Crystal record: CrIr2 (I4/mmm)

This crystal was modelled from CrPt2 (I4/mmm) by replacing Pt by Ir.

Structure relaxed by PBEsol in the program VASP. Also run on that structure: MS1 (VASP). Relaxed separately: the machine-learned potential SevenNet-0 and rSCAN (VASP).

Computing times, on virtual CPUs of a shared Intel Xeon server
Method | k-points | One run
PBEsol (VASP) | 10×10×10 | not given
MS1 (VASP) | 10×10×10 | not given
rSCAN (VASP) | 10×10×10 | not given
SevenNet-0 | n/a | under 1 s on 1 CPU
PBEsol+DMFT (w2dynamics) | 18×18×18 | 7.8 min on 8 CPUs
One run is the wall time to compute the 6-atom cell from scratch, at fixed geometry with those k-points, plus any analysis of its bands, orbitals and charges, which differs between methods. DMFT's k-points and times are for primitive cells, which can have fewer atoms, and one run covers its bands and all the iterations of its loop.

The properties listed below are for a state with no moment on Cr. MS1 is a meta-GGA “made simple”, with one fitted parameter. The density of states is a broadened average over interpolated bands, and can be 20% or more from the value at the Fermi level itself.

Method | Formation energy (eV/atom) | Volume per atom (Å³) | Bulk modulus (GPa) | Density of states within 0.4 eV of E_F (states/eV per atom)
PBEsol | −0.161 | 13.16 | n/a | 0.96
SevenNet-0 | −0.260 | 13.58 | 278 | n/a
MS1 | n/a | n/a | n/a | 0.87
rSCAN | −0.064 | 13.34 | n/a | 0.93

It has no band gap in PBEsol, and the states at the Fermi level are mainly Ir d and Cr d. Dynamical mean-field theory (PBEsol+DMFT in w2dynamics; U = 4.5 eV and J = 0.7 eV on Cr d) describes the paramagnet at 600 K. Such results depend on U and J. The paramagnet is a Fermi liquid. It has a mass enhancement of 1.2 and no large unscreened d moment.

At 0 K, SevenNet-0 finds no imaginary vibration in a supercell of 48 atoms.

The crystal is tetragonal (I4/mmm). Its 6-atom cell in POSCAR format:
CrIr2
1.0
2.6689 2.6689 0
-2.669 2.669 0
1.3345 -1.3345 5.5442
Cr Ir
2 4
Direct
0 0 0
0.5 0.5 0
0.5 0.8419 0.6838
0.5 0.1581 0.3162
0 0.3419 0.6838
0 0.6581 0.3162